Crystal record: Cd8Zr3TiO16 (P2)

Cd8Zr3TiO16 was derived from Zn2TiO4 (P4322) by replacing Zn by Cd, then replacing 75% of the Ti by Zr in an ordered pattern.

How was it computed?
Structure relaxed by r2SCAN in the program VASP. Also run on that structure: the hybrid HSE06 (VASP). Relaxed separately: PBEsol (VASP).

Computing times, on virtual CPUs of a shared Intel Xeon server
Method | k-points | One run
r2SCAN (VASP) | 3×3×3 | 4.6 min on 8 CPUs
PBEsol (VASP) | 3×3×3 | 4.3 min on 4 CPUs
HSE06 (VASP) | 2×2×2 | 27 min on 16 CPUs
One run is the wall time to compute the 28-atom cell from scratch, at fixed geometry with those k-points, plus any analysis of its bands, orbitals and charges, which differs between methods.

Optical values are for the mean permittivity over polarisations, from direct transitions, broadened by 0.1 eV or more, and lack excitons, local fields and phonons. They have a k-mesh of their own (4×4×4), which can leave them a few per cent off. For HSE06 they come from the transitions of r2SCAN, all moved by the difference between the direct gaps, which can jump by a few tenths of an eV where that gap changes its k-point or its bands. The onset of absorption is not the band gap. In tests on known crystals, it was typically 23% too low in PBEsol and 8% too low in r2SCAN, but 9% too high with the hybrid HSE06.

Where are the atoms?
Monoclinic, P2 (No. 3), with a = 6.595 Å, b = 6.588 Å, c = 9.064 Å, β = 90.5°
O 2e (0.035, 0.729, 0.749), 2e (0.286, 0.955, 0.005), 2e (0.035, 0.271, 0.761), 2e (0.271, 0.033, 0.495), 2e (0.717, 0.528, 0.015), 2e (0.517, 0.729, 0.219), 2e (0.274, 0.482, 0.522), 2e (0.520, 0.272, 0.269)
Ti 1c (1/2, 0.757, 0)
Zr 2e (0.750, 0.501, 0.244), 1d (1/2, 0.247, 1/2)
Cd 1a (0, 0.755, 0), 2e (0.249, 0.998, 0.751), 1b (0, 0.249, 1/2), 2e (0.255, 0.748, 0.370), 2e (0.253, 0.249, 0.120)

What does the calculation predict?
Band gap (eV): r2SCAN gives 2.28, HSE06 gives 3.31, PBEsol gives 1.77
Formation energy (eV/atom): r2SCAN gives −2.266, PBEsol gives −2.059
Volume per atom (Å³): r2SCAN gives 14.06, PBEsol gives 13.89
Onset of strong absorption (10 per μm), in eV: r2SCAN gives 3.48, HSE06 gives 4.36, PBEsol gives 3.02

In r2SCAN the gap is direct; the valence edge is mainly O p; the conduction edge is mainly Cd s and O s.

What is known of its stability?
Its r2SCAN energy of mixing from Cd2TiO4 and Cd2ZrO4 in the P4322 structure is +4 meV/atom.